Relaxed structures: YNiAl2

In YNiAl2, every Y atom was replaced by Ce or Nd. Each began in the structure of YNiAl2, and the atoms and the lattice relaxed within its symmetry.

YNiAl2 (Cmcm), relaxed in PBEsol (VASP):
{"group": "Cmcm", "cell": {"a": 4.019, "b": 10.142, "c": 6.813}, "sites": [["Al", "8f", 0, 0.3423, 0.5543], ["Ni", "4c", 0, 0.2157, 0.25], ["Y", "4c", 0, 0.0606, 0.75]]}

CeNiAl2 (Cmcm), spin-polarized, relaxed in PBEsol (VASP):
{"group": "Cmcm", "cell": {"a": 4.056, "b": 10.375, "c": 6.823}, "sites": [["Al", "8f", 0, 0.3373, 0.5547], ["Ce", "4c", 0, 0.0542, 0.75], ["Ni", "4c", 0, 0.2173, 0.25]]}

CeNiAl2 (Cmcm), spin-polarized, relaxed in r2SCAN (VASP) (doubtful):
{"group": "Cmcm", "cell": {"a": 4.06, "b": 10.816, "c": 6.813}, "sites": [["Al", "8f", 0, 0.3293, 0.5556], ["Ce", "4c", 0, 0.0515, 0.75], ["Ni", "4c", 0, 0.2154, 0.25]]}

NdNiAl2 (Cmcm), spin-polarized, relaxed in PBEsol (VASP):
{"group": "Cmcm", "cell": {"a": 4.057, "b": 10.428, "c": 6.902}, "sites": [["Al", "8f", 0, 0.3335, 0.555], ["Nd", "4c", 0, 0.0501, 0.75], ["Ni", "4c", 0, 0.2169, 0.25]]}
